Relaxed structures: SrW2O6

In SrW2O6, every O atom was replaced by S or Se. Each began in the structure of SrW2O6, and the atoms and the lattice relaxed within its symmetry.

SrW2O6 (C2/m), relaxed in r2SCAN (VASP):
{"group": "C2/m", "cell": {"a": 5.1, "b": 8.844, "c": 5.649, "beta": 94.27}, "sites": [["O", "4i", 0.132, 0.5, 0.2701], ["O", "8j", 0.1872, 0.1848, 0.3108], ["Sr", "2a", 0, 0, 0], ["W", "4h", 0, 0.3552, 0.5]]}

SrW2O6 (C2/m), relaxed in PBEsol (VASP):
{"group": "C2/m", "cell": {"a": 5.085, "b": 8.819, "c": 5.612, "beta": 94.24}, "sites": [["O", "4i", 0.1316, 0.5, 0.2686], ["O", "8j", 0.1854, 0.1848, 0.3099], ["Sr", "2a", 0, 0, 0], ["W", "4h", 0, 0.3547, 0.5]]}

SrW2O6 (C2/m), relaxed in r2SCAN-L (VASP):
{"group": "C2/m", "cell": {"a": 5.108, "b": 8.864, "c": 5.638, "beta": 94.33}, "sites": [["O", "4i", 0.1317, 0.5, 0.2681], ["O", "8j", 0.1863, 0.1849, 0.3098], ["Sr", "2a", 0, 0, 0], ["W", "4h", 0, 0.3552, 0.5]]}

SrW2S6 (C2/m), relaxed in PBEsol (VASP):
{"group": "C2/m", "cell": {"a": 5.885, "b": 10.642, "c": 6.701, "beta": 98.0}, "sites": [["S", "4i", 0.1008, 0.5, 0.2517], ["S", "8j", 0.1545, 0.1893, 0.3096], ["Sr", "2a", 0, 0, 0], ["W", "4h", 0, 0.3675, 0.5]]}

SrW2S6 (C2/m), relaxed in r2SCAN-L (VASP):
{"group": "C2/m", "cell": {"a": 6.004, "b": 10.635, "c": 6.744, "beta": 96.59}, "sites": [["S", "4i", 0.108, 0.5, 0.255], ["S", "8j", 0.164, 0.1872, 0.3083], ["Sr", "2a", 0, 0, 0], ["W", "4h", 0, 0.3663, 0.5]]}

SrW2Se6 (C2/m), relaxed in PBEsol (VASP):
{"group": "C2/m", "cell": {"a": 6.154, "b": 11.06, "c": 7.034, "beta": 98.3}, "sites": [["Se", "4i", 0.1008, 0.5, 0.2454], ["Se", "8j", 0.1486, 0.1887, 0.3098], ["Sr", "2a", 0, 0, 0], ["W", "4h", 0, 0.3707, 0.5]]}

SrW2Se6 (C2/m), relaxed in r2SCAN-L (VASP):
{"group": "C2/m", "cell": {"a": 6.314, "b": 11.06, "c": 7.076, "beta": 96.4}, "sites": [["Se", "4i", 0.1074, 0.5, 0.2478], ["Se", "8j", 0.1612, 0.1865, 0.3082], ["Sr", "2a", 0, 0, 0], ["W", "4h", 0, 0.3692, 0.5]]}
